Relaxed structures: InGa4As5

In InGa4As5, one Ga atom in 16 (site 1 of 4) was replaced by Mg or Hg. All runs used one cell of 40 atoms, in which the atoms and the lattice relaxed.

Mg substituting for Ga (site 1 of 4) in InGa4As5 (R3m), 1 in 16, relaxed in PBEsol:
{"group": "R3m", "cell": {"a": 8.124, "c": 50.109}, "sites": [["As", "3a", 0, 0, 0.1538], ["As", "3a", 0, 0, 0.3491], ["As", "3a", 0, 0, 0.5538], ["As", "3a", 0, 0, 0.7447], ["As", "3a", 0, 0, 0.9494], ["As", "9b", 0.0004, 0.5002, 0.7466], ["As", "9b", 0.0031, 0.5015, 0.9504], ["As", "9b", 0.1671, 0.3342, 0.8846], ["As", "9b", 0.1675, 0.335, 0.6813], ["As", "9b", 0.1699, 0.3398, 0.4858], ["Ga", "3a", 0, 0, 0.3002], ["Ga", "3a", 0, 0, 0.6963], ["Ga", "3a", 0, 0, 0.9002], ["Ga", "9b", 0.001, 0.5005, 0.6978], ["Ga", "9b", 0.0055, 0.5027, 0.5019], ["Ga", "9b", 0.1669, 0.3338, 0.2346], ["Ga", "9b", 0.167, 0.3341, 0.6322], ["In", "3a", 0, 0, 0.1016], ["In", "9b", 0.1691, 0.3382, 0.4342], ["Mg", "3a", 0, 0, 0.5031]]}

Hg substituting for Ga (site 1 of 4) in InGa4As5 (R3m), 1 in 16, spin-polarized, relaxed in PBEsol:
{"group": "R3m", "cell": {"a": 8.131, "c": 50.146}, "sites": [["As", "3a", 0, 0, 0.1534], ["As", "3a", 0, 0, 0.3493], ["As", "3a", 0, 0, 0.5545], ["As", "3a", 0, 0, 0.7445], ["As", "3a", 0, 0, 0.9494], ["As", "9b", 0.0007, 0.5003, 0.7466], ["As", "9b", 0.0031, 0.5015, 0.9506], ["As", "9b", 0.167, 0.334, 0.8847], ["As", "9b", 0.1676, 0.3351, 0.6813], ["As", "9b", 0.1723, 0.3446, 0.4853], ["Ga", "3a", 0, 0, 0.3004], ["Ga", "3a", 0, 0, 0.6961], ["Ga", "3a", 0, 0, 0.9004], ["Ga", "9b", 0.001, 0.5005, 0.6978], ["Ga", "9b", 0.0011, 0.5006, 0.9015], ["Ga", "9b", 0.0024, 0.5012, 0.5022], ["Ga", "9b", 0.1671, 0.3343, 0.6323], ["Hg", "3a", 0, 0, 0.5034], ["In", "3a", 0, 0, 0.1011], ["In", "9b", 0.169, 0.3381, 0.4336]]}
